Relaxed structures from a DFT study of H on Te's site in MoTe2 (P63/mmc)

They can include metastable forms and reference structures, such as a clean host or a free molecule. Learned potentials proposed many of the starting structures, and made any amorphous part.

A periodic cell (HMo18Te35, charge -1), relaxed in r2SCAN+rVV10:
54
Lattice="10.6266 0 0 5.3133 9.2029 0 0 0 14.1809" pbc="T T T"
Te 1.779 1.025 1.725
Te 5.314 1.032 1.731
Te 8.844 1.027 1.721
Te 3.54 4.1 1.733
Te 7.077 4.103 1.733
Te 10.623 4.107 1.723
Te 5.312 7.165 1.733
Te 8.86 7.169 1.734
Te 12.4 7.167 1.724
Mo 3.535 2.048 3.526
Mo 10.62 2.047 3.502
Mo 7.079 2.051 3.525
Mo 5.304 5.117 3.532
Mo 8.848 5.118 3.524
Mo 12.389 5.12 3.524
Mo 7.079 8.184 3.526
Mo 10.628 8.182 3.527
Mo 14.161 8.184 3.524
Te 1.76 1.036 5.312
Te 5.314 1.034 5.32
Te 8.863 1.036 5.311
Te 3.532 4.097 5.325
Te 7.085 4.099 5.321
Te 10.624 4.088 5.31
Te 5.311 7.171 5.324
Te 8.857 7.166 5.32
Te 12.403 7.165 5.324
Te 3.449 2.002 8.842
Te 7.153 2.104 8.775
Te 5.295 5.103 8.792
Te 8.84 5.06 8.774
Te 7.069 8.203 8.768
Te 10.658 8.192 8.768
Te 12.28 5.034 8.854
Te 14.244 8.31 8.865
H 10.803 1.545 9.735
Mo 5.347 1.024 10.57
Mo 8.995 1.272 10.586
Mo 3.526 4.087 10.569
Mo 7.082 4.113 10.602
Mo 5.391 7.142 10.585
Mo 8.877 7.175 10.567
Mo 12.405 7.175 10.573
Mo 1.676 0.949 10.664
Mo 10.466 3.986 10.657
Te 12.333 5.095 12.331
Te 14.199 8.277 12.286
Te 3.533 2.025 12.352
Te 7.106 2.047 12.368
Te 5.275 5.107 12.385
Te 8.844 5.149 12.4
Te 7.114 8.142 12.411
Te 10.656 8.19 12.36
Te 10.662 2.053 12.539

A periodic cell (HMo18Te35, charge -1, atomic moments summing to 1.8 μB), relaxed in r2SCAN+rVV10:
54
Lattice="10.6266 0 0 5.3133 9.2029 0 0 0 14.1809" pbc="T T T"
Te 1.782 1.025 1.718
Te 5.316 1.029 1.727
Te 8.849 1.026 1.719
Te 3.545 4.099 1.729
Te 7.084 4.099 1.729
Te 10.629 4.107 1.72
Te 5.315 7.162 1.73
Te 8.859 7.167 1.728
Te 12.399 7.167 1.725
Mo 3.538 2.047 3.521
Mo 7.082 2.049 3.522
Mo 10.624 2.046 3.499
Mo 5.31 5.113 3.528
Mo 8.852 5.117 3.521
Mo 12.395 5.119 3.521
Mo 7.082 8.184 3.522
Mo 10.625 8.182 3.525
Mo 14.165 8.184 3.522
Te 1.765 1.035 5.308
Te 5.316 1.032 5.318
Te 8.866 1.035 5.309
Te 3.539 4.096 5.32
Te 7.091 4.095 5.321
Te 10.629 4.088 5.307
Te 5.315 7.168 5.319
Te 8.856 7.165 5.319
Te 12.403 7.165 5.321
Te 3.451 2.035 8.822
Te 7.171 2.04 8.816
Te 5.31 5.107 8.799
Te 8.896 5.071 8.81
Te 12.351 5.066 8.809
Te 7.045 8.233 8.791
Te 10.632 8.195 8.775
Te 14.212 8.239 8.808
H 10.627 1.617 9.778
Mo 1.662 1.04 10.633
Mo 5.32 1.028 10.572
Mo 8.965 1.063 10.635
Mo 3.53 4.101 10.579
Mo 7.101 4.098 10.582
Mo 5.328 7.159 10.587
Mo 8.86 7.187 10.57
Mo 12.405 7.173 10.569
Mo 10.627 4.056 10.662
Te 3.517 2.035 12.357
Te 7.101 2.035 12.363
Te 5.312 5.102 12.37
Te 8.855 5.143 12.379
Te 12.394 5.133 12.384
Te 7.087 8.187 12.378
Te 10.631 8.194 12.359
Te 14.172 8.191 12.369
Te 10.626 2.069 12.51

A periodic cell (HMo18Te35, atomic moments summing to 0.9 μB), relaxed in r2SCAN+rVV10:
54
Lattice="10.6266 0 0 5.3133 9.2029 0 0 0 14.1809" pbc="T T T"
Te 1.78 1.032 1.719
Te 5.316 1.036 1.724
Te 8.851 1.031 1.719
Te 3.546 4.102 1.728
Te 7.084 4.102 1.728
Te 10.627 4.111 1.718
Te 5.315 7.166 1.729
Te 8.859 7.175 1.729
Te 12.398 7.174 1.727
Mo 3.539 2.051 3.519
Mo 7.081 2.052 3.52
Mo 10.623 2.052 3.499
Mo 5.31 5.117 3.524
Mo 8.851 5.121 3.518
Mo 12.393 5.121 3.517
Mo 7.08 8.189 3.519
Mo 10.624 8.192 3.522
Mo 14.166 8.188 3.519
Te 1.765 1.04 5.303
Te 5.316 1.038 5.315
Te 8.866 1.039 5.304
Te 3.539 4.101 5.314
Te 7.091 4.1 5.316
Te 10.628 4.095 5.302
Te 5.315 7.17 5.313
Te 8.856 7.171 5.312
Te 12.401 7.17 5.313
Te 3.434 2.029 8.833
Te 7.192 2.038 8.841
Te 5.308 5.111 8.823
Te 8.902 5.09 8.809
Te 12.346 5.082 8.818
Te 7.038 8.205 8.771
Te 10.629 8.198 8.785
Te 14.215 8.205 8.786
H 10.647 1.358 9.66
Mo 1.617 0.993 10.613
Mo 5.316 1.036 10.576
Mo 9.024 1.004 10.61
Mo 3.508 4.099 10.591
Mo 7.132 4.114 10.593
Mo 5.324 7.193 10.608
Mo 8.839 7.193 10.581
Mo 12.419 7.182 10.579
Mo 10.617 4.148 10.703
Te 7.131 2.024 12.345
Te 3.493 2.024 12.35
Te 5.313 5.1 12.37
Te 8.837 5.175 12.429
Te 12.411 5.158 12.424
Te 7.082 8.203 12.405
Te 10.629 8.206 12.363
Te 14.171 8.204 12.396
Te 10.624 2.094 12.482

A periodic cell (HMo18Te35, atomic moments summing to 0.9 μB), relaxed in r2SCAN+rVV10:
54
Lattice="10.6266 0 0 5.3133 9.2029 0 0 0 14.1809" pbc="T T T"
Te 1.792 0.996 1.767
Te 5.328 1 1.773
Te 8.86 0.996 1.768
Te 3.554 4.07 1.771
Te 7.094 4.071 1.772
Te 10.639 4.077 1.769
Te 5.325 7.137 1.771
Te 8.871 7.137 1.774
Te 12.413 7.136 1.77
Mo 10.637 2.017 3.547
Mo 3.552 2.019 3.567
Mo 7.096 2.02 3.567
Mo 5.322 5.088 3.568
Mo 8.866 5.085 3.567
Mo 12.408 5.087 3.568
Mo 7.095 8.155 3.567
Mo 10.642 8.152 3.569
Mo 14.179 8.155 3.569
Te 1.776 1.006 5.356
Te 5.33 1.001 5.361
Te 8.881 1.006 5.358
Te 3.555 4.066 5.363
Te 7.1 4.067 5.361
Te 10.641 4.054 5.356
Te 5.329 7.138 5.364
Te 8.871 7.133 5.361
Te 12.418 7.133 5.365
Te 7.156 2.04 8.842
Te 8.87 5.016 8.818
Te 5.3 5.088 8.847
Te 7.043 8.226 8.842
Te 10.62 8.164 8.796
Te 3.442 2.007 8.858
Te 12.309 5.01 8.867
Te 14.206 8.255 8.868
H 10.564 2.068 9.839
Mo 5.31 0.998 10.606
Mo 3.52 4.062 10.625
Mo 7.104 4.07 10.638
Mo 8.866 7.13 10.603
Mo 5.322 7.153 10.628
Mo 12.373 7.152 10.602
Mo 1.679 1.024 10.714
Mo 8.972 1.137 10.664
Mo 10.538 3.916 10.676
Te 3.534 2.013 12.425
Te 7.096 2.006 12.412
Te 5.297 5.093 12.419
Te 8.867 5.093 12.429
Te 12.345 5.077 12.387
Te 7.097 8.145 12.433
Te 10.626 8.162 12.402
Te 14.152 8.198 12.384
Te 10.632 2.013 12.612

A periodic cell (HMo18Te35, atomic moments summing to 0.9 μB), relaxed in r2SCAN+rVV10:
54
Lattice="10.6266 0 0 5.3133 9.2029 0 0 0 14.1809" pbc="T T T"
Te 1.792 1.022 1.754
Te 5.327 1.023 1.764
Te 8.861 1.022 1.759
Te 3.558 4.096 1.76
Te 7.097 4.094 1.761
Te 10.64 4.099 1.756
Te 5.326 7.161 1.76
Te 8.869 7.159 1.76
Te 12.409 7.162 1.763
Mo 10.638 2.043 3.537
Mo 3.552 2.045 3.554
Mo 7.095 2.045 3.558
Mo 5.325 5.114 3.557
Mo 8.866 5.111 3.556
Mo 12.407 5.111 3.554
Mo 7.094 8.18 3.554
Mo 10.634 8.177 3.559
Mo 14.179 8.181 3.558
Te 1.778 1.03 5.341
Te 5.325 1.026 5.349
Te 8.881 1.032 5.347
Te 3.556 4.093 5.347
Te 10.642 4.082 5.344
Te 12.412 7.159 5.35
Te 7.101 4.092 5.352
Te 5.328 7.164 5.352
Te 8.865 7.158 5.352
Te 7.084 2.031 8.829
Te 3.415 2.058 8.814
Te 8.86 5.021 8.838
Te 12.314 5.041 8.812
Te 5.252 5.107 8.843
Te 10.568 8.178 8.795
Te 14.125 8.245 8.841
Te 6.986 8.281 8.84
H 11.004 2.275 9.708
Mo 5.24 1.032 10.594
Mo 1.634 1.154 10.645
Mo 10.635 3.94 10.64
Mo 3.453 4.075 10.632
Mo 7.049 4.064 10.612
Mo 12.333 7.136 10.594
Mo 5.253 7.187 10.607
Mo 8.805 7.162 10.585
Mo 8.779 1.034 10.719
Te 3.457 2.027 12.419
Te 6.981 2.034 12.445
Te 5.262 5.116 12.393
Te 8.83 5.097 12.378
Te 12.305 5.09 12.414
Te 14.083 8.149 12.431
Te 7.034 8.211 12.38
Te 10.559 8.172 12.378
Te 10.526 2.015 12.536

A periodic cell (HMo18Te35, charge -1, atomic moments summing to 1.8 μB), relaxed in r2SCAN+rVV10:
54
Lattice="10.6266 0 0 5.3133 9.2029 0 0 0 14.1809" pbc="T T T"
Te 1.777 0.997 1.706
Te 5.311 1.003 1.715
Te 8.843 0.998 1.702
Te 3.54 4.073 1.71
Te 7.079 4.071 1.716
Te 10.623 4.081 1.708
Te 5.309 7.135 1.716
Te 8.854 7.14 1.709
Te 12.395 7.139 1.712
Mo 3.533 2.026 3.506
Mo 7.081 2.019 3.508
Mo 10.615 2.017 3.483
Mo 5.301 5.084 3.513
Mo 8.846 5.095 3.507
Mo 12.394 5.09 3.506
Mo 7.08 8.154 3.506
Mo 10.616 8.153 3.51
Mo 14.16 8.162 3.508
Te 1.759 1.006 5.29
Te 5.31 1.005 5.301
Te 8.862 1.008 5.296
Te 3.534 4.069 5.309
Te 7.086 4.068 5.305
Te 10.624 4.063 5.29
Te 5.31 7.142 5.303
Te 8.85 7.139 5.307
Te 12.398 7.138 5.304
Te 3.439 2.002 8.801
Te 7.152 2.009 8.806
Te 8.878 5.017 8.789
Te 12.326 5.015 8.805
Te 5.29 5.077 8.781
Te 7.028 8.216 8.797
Te 10.616 8.159 8.752
Te 14.188 8.215 8.795
H 10.586 1.967 9.84
Mo 1.651 1.048 10.629
Mo 5.298 0.988 10.555
Mo 8.951 1.041 10.631
Mo 10.596 3.948 10.63
Mo 3.524 4.059 10.567
Mo 7.077 4.07 10.568
Mo 5.297 7.128 10.569
Mo 8.858 7.139 10.553
Mo 12.378 7.14 10.555
Te 7.082 2.002 12.345
Te 12.36 5.077 12.348
Te 7.073 8.155 12.348
Te 10.613 8.156 12.347
Te 3.509 2.001 12.35
Te 5.293 5.076 12.36
Te 8.848 5.088 12.353
Te 14.145 8.156 12.356
Te 10.607 2.014 12.536

A periodic cell (HMo18Te35, charge -1, atomic moments summing to 1.8 μB), relaxed in r2SCAN+rVV10:
54
Lattice="10.6266 0 0 5.3133 9.2029 0 0 0 14.1809" pbc="T T T"
Te 1.784 1.018 1.73
Te 5.318 1.024 1.739
Te 8.849 1.019 1.729
Te 3.547 4.094 1.739
Te 7.084 4.095 1.74
Te 10.629 4.102 1.732
Te 5.317 7.156 1.741
Te 8.861 7.161 1.738
Te 12.402 7.161 1.736
Mo 3.54 2.042 3.532
Mo 7.084 2.043 3.533
Mo 10.625 2.04 3.508
Mo 5.311 5.108 3.539
Mo 8.852 5.111 3.532
Mo 12.397 5.113 3.531
Mo 7.084 8.178 3.532
Mo 10.627 8.175 3.535
Mo 14.166 8.178 3.533
Te 1.766 1.029 5.318
Te 5.318 1.026 5.329
Te 8.868 1.03 5.319
Te 3.54 4.09 5.332
Te 7.091 4.09 5.332
Te 10.631 4.082 5.317
Te 5.317 7.163 5.33
Te 8.858 7.159 5.33
Te 12.404 7.159 5.331
Te 3.455 2.033 8.83
Te 7.169 2.04 8.829
Te 5.309 5.106 8.807
Te 8.896 5.056 8.819
Te 12.347 5.051 8.825
Te 7.046 8.239 8.813
Te 10.633 8.188 8.778
Te 14.21 8.244 8.823
H 10.621 1.851 9.849
Mo 5.319 1.018 10.581
Mo 3.538 4.095 10.591
Mo 7.094 4.097 10.594
Mo 5.324 7.156 10.596
Mo 8.87 7.175 10.578
Mo 12.397 7.169 10.579
Mo 1.664 1.06 10.651
Mo 8.965 1.073 10.654
Mo 10.621 4.001 10.661
Te 3.523 2.031 12.37
Te 7.096 2.032 12.373
Te 5.31 5.104 12.386
Te 8.864 5.125 12.38
Te 12.382 5.114 12.38
Te 7.091 8.184 12.381
Te 10.631 8.186 12.371
Te 14.166 8.188 12.377
Te 10.625 2.051 12.551

A periodic cell (HMo38Te75, charge +1), relaxed in r2SCAN+rVV10:
114
Lattice="-12.3977 -9.2029 0 -14.1688 6.1353 0 -7.0844 0 -14.1809" pbc="T T T"
Te -17.706 -8.183 -12.458
Te -19.482 -5.109 -12.458
Te -8.86 1.021 -12.456
Te -26.568 -5.111 -12.429
Te -23.026 -5.111 -12.444
Te -15.937 -5.113 -12.447
Te -28.335 -2.047 -12.441
Te -24.796 -2.045 -12.438
Te -21.253 -2.041 -12.444
Te -17.71 -2.044 -12.441
Te -14.17 -2.045 -12.437
Te -10.628 -2.046 -12.441
Te -26.566 1.023 -12.44
Te -23.025 1.023 -12.442
Te -19.482 1.024 -12.438
Te -15.942 1.021 -12.425
Te -12.397 1.02 -12.429
Te -21.254 4.089 -12.446
Te -17.708 4.087 -12.439
Mo -19.481 -7.158 -10.671
Mo -15.943 -7.159 -10.652
Mo -21.25 -4.092 -10.652
Mo -17.714 -4.094 -10.652
Mo -8.855 -1.018 -10.651
Mo -19.483 5.117 -10.651
Mo -28.341 -4.088 -10.638
Mo -24.793 -4.089 -10.64
Mo -14.17 -4.091 -10.643
Mo -26.569 -1.022 -10.642
Mo -23.025 -1.021 -10.643
Mo -19.483 -1.023 -10.643
Mo -15.942 -1.027 -10.636
Mo -12.397 -1.025 -10.638
Mo -24.794 2.046 -10.643
Mo -21.255 2.047 -10.644
Mo -17.715 2.047 -10.636
Mo -14.168 2.045 -10.634
Mo -10.62 2.046 -10.646
Te -17.721 -8.173 -8.86
Te -19.482 -5.127 -8.861
Te -15.946 -5.117 -8.853
Te -21.254 -2.051 -8.851
Te -8.841 1.029 -8.858
Te -21.253 4.097 -8.853
Te -23.017 -5.113 -8.85
Te -12.397 -5.111 -8.847
Te -17.716 -2.056 -8.847
Te -28.345 -2.04 -8.847
Te -24.796 -2.043 -8.846
Te -14.169 -2.05 -8.842
Te -10.619 -2.041 -8.848
Te -23.023 1.024 -8.846
Te -19.486 1.021 -8.845
Te -15.942 1.021 -8.841
Te -12.388 1.023 -8.844
Te -17.719 4.096 -8.845
Te -14.168 4.093 -8.843
Te -12.413 -7.164 -5.377
Te -24.756 -4.116 -5.367
Te -14.211 -4.116 -5.365
Te -10.624 -4.077 -5.377
Te -23.016 -1.034 -5.379
Te -19.489 -1.024 -5.389
Te -15.958 -1.04 -5.386
Te -12.396 -1.029 -5.388
Te -14.149 2.038 -5.388
Te -21.256 2.093 -5.364
Te -17.722 2.066 -5.386
Te -15.942 5.116 -5.388
Te -16.052 -7.167 -5.346
Te -21.193 -4.184 -5.348
Te -17.778 -4.185 -5.349
Te -8.809 -0.924 -5.347
Te -5.365 -0.919 -5.348
Te -10.514 2.033 -5.349
H -7.087 2.043 -4.363
Mo -14.2 -8.184 -3.585
Mo -22.974 -5.147 -3.554
Mo -15.996 -5.143 -3.552
Mo -12.408 -5.114 -3.586
Mo -8.853 -5.107 -3.587
Mo -24.793 -2.055 -3.587
Mo -21.238 -2.072 -3.587
Mo -17.735 -2.071 -3.59
Mo -14.179 -2.05 -3.59
Mo -10.614 -2.019 -3.586
Mo -7.085 -1.984 -3.551
Mo -19.484 1.029 -3.589
Mo -15.943 1.022 -3.598
Mo -12.367 1.015 -3.591
Mo -17.726 4.121 -3.589
Mo -14.164 4.082 -3.591
Mo -19.486 -5.271 -3.51
Mo -8.721 1.098 -3.509
Mo -5.451 1.101 -3.509
Te -15.973 -7.184 -1.763
Te -12.406 -7.165 -1.794
Te -24.787 -4.103 -1.789
Te -21.219 -4.105 -1.764
Te -17.755 -4.102 -1.764
Te -14.184 -4.096 -1.787
Te -10.629 -4.082 -1.795
Te -7.085 -4.078 -1.787
Te -23.019 -1.028 -1.796
Te -19.486 -1.024 -1.791
Te -15.956 -1.027 -1.799
Te -12.401 -1.025 -1.792
Te -8.865 -0.983 -1.762
Te -5.305 -0.982 -1.764
Te -14.162 2.033 -1.8
Te -10.6 2.014 -1.766
Te -17.711 2.057 -1.799
Te -15.941 5.11 -1.792
Te -7.086 2.045 -1.566

A periodic cell (HMo38Te75, charge -1, atomic moments summing to 1.8 μB), relaxed in r2SCAN+rVV10:
114
Lattice="-12.3977 -9.2029 0 -14.1688 6.1353 0 -7.0844 0 -14.1809" pbc="T T T"
Te -17.707 -8.184 -12.452
Te -19.483 -5.11 -12.452
Te -8.86 1.02 -12.453
Te -26.567 -5.11 -12.434
Te -23.024 -5.113 -12.441
Te -15.94 -5.114 -12.442
Te -28.338 -2.045 -12.44
Te -24.797 -2.045 -12.438
Te -21.254 -2.045 -12.441
Te -17.711 -2.047 -12.44
Te -14.17 -2.048 -12.437
Te -10.627 -2.047 -12.441
Te -26.567 1.023 -12.438
Te -23.025 1.022 -12.441
Te -19.482 1.022 -12.44
Te -15.942 1.019 -12.433
Te -12.396 1.019 -12.434
Te -21.254 4.088 -12.443
Te -17.71 4.087 -12.439
Mo -19.483 -7.16 -10.665
Mo -15.945 -7.16 -10.645
Mo -28.341 -4.089 -10.64
Mo -24.793 -4.09 -10.64
Mo -21.252 -4.094 -10.646
Mo -17.715 -4.095 -10.645
Mo -14.171 -4.093 -10.64
Mo -26.569 -1.022 -10.64
Mo -23.025 -1.023 -10.642
Mo -19.483 -1.024 -10.643
Mo -15.942 -1.027 -10.638
Mo -12.398 -1.027 -10.639
Mo -8.855 -1.02 -10.646
Mo -24.794 2.045 -10.641
Mo -21.254 2.044 -10.643
Mo -17.714 2.044 -10.639
Mo -14.168 2.044 -10.64
Mo -10.621 2.044 -10.643
Mo -19.484 5.115 -10.646
Te -17.723 -8.176 -8.852
Te -19.483 -5.128 -8.853
Te -8.843 1.027 -8.851
Te -23.02 -5.115 -8.843
Te -15.946 -5.117 -8.845
Te -12.397 -5.112 -8.844
Te -17.715 -2.052 -8.844
Te -28.344 -2.043 -8.843
Te -24.797 -2.045 -8.844
Te -21.255 -2.05 -8.847
Te -14.17 -2.048 -8.841
Te -10.622 -2.043 -8.844
Te -23.023 1.022 -8.844
Te -19.484 1.019 -8.843
Te -15.94 1.021 -8.842
Te -12.392 1.022 -8.844
Te -21.253 4.093 -8.847
Te -17.716 4.092 -8.843
Te -14.169 4.09 -8.844
Te -12.424 -7.157 -5.373
Te -24.78 -4.1 -5.369
Te -14.187 -4.096 -5.371
Te -10.615 -4.075 -5.373
Te -23.019 -1.04 -5.374
Te -19.483 -1.04 -5.372
Te -15.946 -1.033 -5.377
Te -12.377 -1.013 -5.379
Te -14.142 2.047 -5.377
Te -21.251 2.054 -5.37
Te -17.72 2.062 -5.375
Te -15.958 5.125 -5.377
Te -16.067 -7.164 -5.333
Te -21.196 -4.173 -5.335
Te -17.77 -4.172 -5.337
Te -8.797 -0.945 -5.342
Te -5.368 -0.944 -5.344
Te -10.498 2.037 -5.335
H -7.085 1.665 -4.374
Mo -14.201 -8.176 -3.577
Mo -23.011 -5.117 -3.562
Mo -15.955 -5.111 -3.563
Mo -12.4 -5.105 -3.585
Mo -8.848 -5.119 -3.583
Mo -21.25 -2.065 -3.574
Mo -17.714 -2.062 -3.577
Mo -7.081 -2.053 -3.554
Mo -24.806 -2.047 -3.584
Mo -14.158 -2.041 -3.586
Mo -10.608 -2.023 -3.579
Mo -19.484 1.016 -3.582
Mo -15.934 1.027 -3.592
Mo -12.364 1.026 -3.58
Mo -17.728 4.113 -3.579
Mo -14.174 4.097 -3.585
Mo -19.48 -5.167 -3.457
Mo -8.741 1.055 -3.486
Mo -5.43 1.053 -3.487
Te -15.964 -7.159 -1.764
Te -12.412 -7.153 -1.793
Te -24.801 -4.09 -1.784
Te -14.166 -4.083 -1.784
Te -10.621 -4.083 -1.795
Te -7.082 -4.108 -1.774
Te -23.029 -1.029 -1.79
Te -19.48 -1.031 -1.786
Te -15.935 -1.017 -1.796
Te -12.386 -1.015 -1.788
Te -8.847 -1.022 -1.753
Te -5.319 -1.022 -1.753
Te -14.159 2.046 -1.797
Te -10.606 2.041 -1.762
Te -17.708 2.05 -1.796
Te -15.95 5.118 -1.787
Te -21.26 -4.082 -1.741
Te -17.703 -4.077 -1.741
Te -7.084 2.064 -1.595

A periodic cell (HMo38Te75, atomic moments summing to 0.9 μB), relaxed in r2SCAN+rVV10:
114
Lattice="-12.3977 -9.2029 0 -14.1688 6.1353 0 -7.0844 0 -14.1809" pbc="T T T"
Te -17.708 -8.183 -12.454
Te -19.483 -5.109 -12.452
Te -8.861 1.021 -12.454
Te -26.567 -5.112 -12.433
Te -23.024 -5.114 -12.44
Te -15.941 -5.113 -12.441
Te -28.338 -2.043 -12.438
Te -24.797 -2.043 -12.436
Te -21.253 -2.045 -12.442
Te -17.711 -2.047 -12.439
Te -14.171 -2.048 -12.434
Te -10.629 -2.047 -12.44
Te -26.568 1.023 -12.438
Te -23.026 1.022 -12.441
Te -19.481 1.023 -12.441
Te -15.941 1.021 -12.431
Te -12.398 1.02 -12.433
Te -21.255 4.088 -12.445
Te -17.71 4.086 -12.438
Mo -19.482 -7.16 -10.666
Mo -15.945 -7.159 -10.646
Mo -28.339 -4.088 -10.64
Mo -24.792 -4.09 -10.64
Mo -21.25 -4.093 -10.645
Mo -17.714 -4.094 -10.644
Mo -14.17 -4.093 -10.639
Mo -26.568 -1.021 -10.639
Mo -23.023 -1.022 -10.643
Mo -19.482 -1.023 -10.644
Mo -15.941 -1.025 -10.637
Mo -12.397 -1.025 -10.639
Mo -8.854 -1.02 -10.649
Mo -24.794 2.045 -10.642
Mo -21.252 2.045 -10.646
Mo -17.712 2.044 -10.638
Mo -14.167 2.044 -10.636
Mo -10.621 2.043 -10.643
Mo -19.483 5.115 -10.649
Te -17.723 -8.177 -8.855
Te -19.483 -5.129 -8.853
Te -8.843 1.025 -8.854
Te -21.253 4.092 -8.854
Te -23.02 -5.115 -8.845
Te -15.946 -5.117 -8.845
Te -12.396 -5.111 -8.843
Te -17.716 -2.051 -8.845
Te -28.345 -2.042 -8.844
Te -24.796 -2.045 -8.844
Te -21.253 -2.048 -8.848
Te -14.17 -2.048 -8.841
Te -10.621 -2.043 -8.848
Te -23.022 1.023 -8.846
Te -19.484 1.02 -8.845
Te -15.941 1.022 -8.841
Te -12.39 1.022 -8.843
Te -17.716 4.094 -8.847
Te -14.169 4.092 -8.844
Te -12.422 -7.162 -5.371
Te -24.768 -4.104 -5.358
Te -14.201 -4.106 -5.361
Te -10.625 -4.083 -5.37
Te -23.021 -1.033 -5.364
Te -19.482 -1.033 -5.353
Te -15.945 -1.032 -5.369
Te -12.383 -1.025 -5.377
Te -8.797 -0.977 -5.369
Te -5.365 -0.978 -5.371
Te -14.136 2.043 -5.379
Te -21.251 2.066 -5.354
Te -17.711 2.056 -5.37
Te -15.949 5.118 -5.377
Te -16.077 -7.179 -5.323
Te -21.196 -4.152 -5.334
Te -17.774 -4.153 -5.335
Te -10.484 2.026 -5.326
H -7.08 1.414 -4.462
Mo -14.203 -8.186 -3.576
Mo -22.984 -5.123 -3.556
Mo -15.983 -5.123 -3.558
Mo -12.408 -5.112 -3.58
Mo -8.859 -5.11 -3.574
Mo -21.259 -2.062 -3.559
Mo -17.707 -2.06 -3.561
Mo -24.805 -2.045 -3.575
Mo -14.165 -2.046 -3.578
Mo -10.599 -2.026 -3.58
Mo -19.477 1.028 -3.572
Mo -15.923 1.03 -3.583
Mo -12.36 1.017 -3.581
Mo -17.733 4.112 -3.581
Mo -14.167 4.087 -3.583
Mo -7.081 -2.015 -3.543
Mo -8.688 1.008 -3.528
Mo -5.478 1.004 -3.526
Mo -19.487 -5.092 -3.432
Te -15.992 -7.182 -1.783
Te -12.419 -7.16 -1.784
Te -24.792 -4.098 -1.784
Te -14.18 -4.096 -1.783
Te -10.632 -4.083 -1.786
Te -7.083 -4.094 -1.773
Te -23.035 -1.018 -1.777
Te -19.48 -1.022 -1.777
Te -15.929 -1.013 -1.782
Te -12.385 -1.021 -1.786
Te -14.144 2.043 -1.788
Te -10.572 2.019 -1.783
Te -17.699 2.053 -1.786
Te -15.945 5.112 -1.786
Te -21.273 -4.062 -1.707
Te -17.694 -4.062 -1.71
Te -8.854 -1.004 -1.749
Te -5.309 -1.006 -1.746
Te -7.083 2.083 -1.64

A periodic cell (HMo18Te35, charge +1), relaxed in HSE06:
54
Lattice="10.6266 0 0 5.3133 9.2029 0 0 0 14.1809" pbc="T T T"
Te 1.78 1.017 1.767
Te 5.316 1.019 1.773
Te 8.85 1.016 1.769
Te 3.547 4.089 1.772
Te 7.085 4.089 1.772
Te 10.629 4.094 1.768
Te 5.316 7.155 1.772
Te 8.86 7.157 1.775
Te 12.4 7.157 1.773
Mo 3.541 2.039 3.541
Mo 7.083 2.04 3.543
Mo 10.625 2.038 3.525
Mo 5.313 5.107 3.544
Mo 8.854 5.105 3.541
Mo 12.396 5.106 3.54
Mo 7.082 8.175 3.542
Mo 10.626 8.174 3.546
Mo 14.168 8.175 3.543
Te 1.767 1.025 5.305
Te 5.316 1.023 5.312
Te 8.866 1.025 5.307
Te 3.543 4.088 5.311
Te 7.089 4.087 5.314
Te 10.629 4.078 5.305
Te 5.317 7.158 5.313
Te 8.855 7.154 5.313
Te 12.403 7.153 5.312
Te 3.455 2.035 8.837
Te 7.167 2.042 8.841
Te 8.904 5.042 8.819
Te 12.347 5.04 8.832
Te 10.632 8.183 8.774
Te 14.211 8.246 8.836
Te 7.047 8.251 8.822
Te 5.308 5.106 8.854
H 10.628 2.041 9.766
Mo 5.313 1.013 10.568
Mo 1.644 1.084 10.633
Mo 8.982 1.087 10.634
Mo 10.622 3.946 10.632
Mo 3.499 4.068 10.608
Mo 7.135 4.079 10.6
Mo 5.325 7.202 10.6
Mo 8.875 7.166 10.565
Mo 12.39 7.161 10.567
Te 10.631 8.181 12.344
Te 3.509 2.009 12.358
Te 7.11 2.013 12.35
Te 5.318 5.112 12.351
Te 8.894 5.113 12.362
Te 12.352 5.1 12.361
Te 7.106 8.204 12.361
Te 14.154 8.208 12.353
Te 10.621 2.036 12.542

A periodic cell (HMo18Te35, net moment 1 μB), relaxed in HSE06:
54
Lattice="10.6266 0 0 5.3133 9.2029 0 0 0 14.1809" pbc="T T T"
Te 1.778 1.032 1.744
Te 5.315 1.036 1.748
Te 8.851 1.031 1.745
Te 10.627 4.109 1.743
Te 3.544 4.101 1.751
Te 7.083 4.101 1.75
Te 5.314 7.166 1.751
Te 8.858 7.173 1.753
Te 12.398 7.173 1.751
Mo 3.539 2.051 3.521
Mo 7.083 2.052 3.522
Mo 10.624 2.053 3.503
Mo 5.311 5.118 3.523
Mo 8.852 5.12 3.519
Mo 12.394 5.121 3.519
Mo 7.08 8.19 3.52
Mo 10.625 8.192 3.522
Mo 14.167 8.189 3.521
Te 1.763 1.039 5.286
Te 5.315 1.037 5.294
Te 8.866 1.038 5.286
Te 3.54 4.1 5.293
Te 7.089 4.1 5.294
Te 10.627 4.093 5.284
Te 5.314 7.168 5.291
Te 8.856 7.17 5.29
Te 12.4 7.169 5.291
Te 3.435 2.025 8.848
Te 5.312 5.117 8.84
Te 8.894 5.092 8.829
Te 12.357 5.086 8.839
Te 7.034 8.211 8.793
Te 10.629 8.19 8.807
Te 14.22 8.212 8.807
Te 7.192 2.032 8.854
H 10.64 1.373 9.65
Mo 1.616 0.995 10.615
Mo 5.315 1.027 10.573
Mo 9.021 1.007 10.612
Mo 3.519 4.086 10.585
Mo 7.121 4.098 10.586
Mo 5.323 7.194 10.608
Mo 8.835 7.192 10.583
Mo 12.422 7.184 10.582
Mo 10.617 4.159 10.71
Te 3.497 2.022 12.328
Te 7.129 2.022 12.322
Te 5.316 5.102 12.346
Te 10.629 8.201 12.339
Te 8.823 5.176 12.411
Te 12.429 5.162 12.406
Te 7.08 8.208 12.384
Te 14.175 8.209 12.375
Te 10.625 2.097 12.464
